Computed properties of Fe3Pt2Pd3 (P-4m2)

This crystal was modelled from Fe3Pt2Ni3 (P-4m2; itself made from PtNi3 by substitution) by replacing Ni by Pd.

The geometry is from PBE (VASP, 500 eV cutoff) under symmetry constraints. Single-point runs followed with r2SCAN (VASP). Values from the machine-learned potential PET-OMat-S follow a separate relaxation.

Computing times, on virtual CPUs of a shared server
Method | k-points | One run
PBE (VASP) | 11×11×5 | 3.1 min on 4 CPUs
r2SCAN (VASP) | 11×11×5 | 8.9 min on 6 CPUs
PET-OMat-S | n/a | under 1 s on 1 CPU
One run is the wall time to compute the 8-atom cell from scratch, at fixed geometry with those k-points, plus any analysis of its bands, orbitals and charges, which differs between methods.

The density of states is a broadened average over interpolated bands, and can be 20% or more from the value at the Fermi level itself. Bulk Fe3Pt2Pd3 was computed with parallel spins. At its relaxed geometry under PBE, one antiparallel start ends about 145 meV per magnetic atom higher, and no other order was tried.

data_Fe3Pt2Pd3
_symmetry_space_group_name_H-M 'P-4m2'
_symmetry_Int_Tables_number 115
_cell_length_a 3.85
_cell_length_b 3.85
_cell_length_c 7.752
_cell_angle_alpha 90
_cell_angle_beta 90
_cell_angle_gamma 90
loop_
_atom_site_label
_atom_site_fract_x
_atom_site_fract_y
_atom_site_fract_z
Fe1 0.5 0 0.2516
Fe2 0.5 0.5 0
Pd1 0 0.5 0.2426
Pd2 0.5 0.5 0.5
Pt1 0 0 0
Pt2 0 0 0.5

At 0 K, PET-OMat-S finds no imaginary vibration in a supercell of 32 atoms.

Property | PBE | PET-OMat-S | r2SCAN
Formation energy (eV/atom) | −0.124 | −0.130 | n/a
Spin moment per atom (μB) | 1.34 | n/a | 1.42
Volume per atom (Å³) | 14.36 | 14.35 | n/a
Bulk modulus (GPa) | n/a | 142 | n/a
Density of states at E_F (states/eV per atom) | 0.89 | n/a | 0.70

It has no band gap in PBE, and the states at the Fermi level are mainly Fe d and Pd d. The force field EAM disagrees on the bulk modulus, giving 215 GPa. Local-orbital PBE in the program CP2K has no result, as it failed a test of convergence.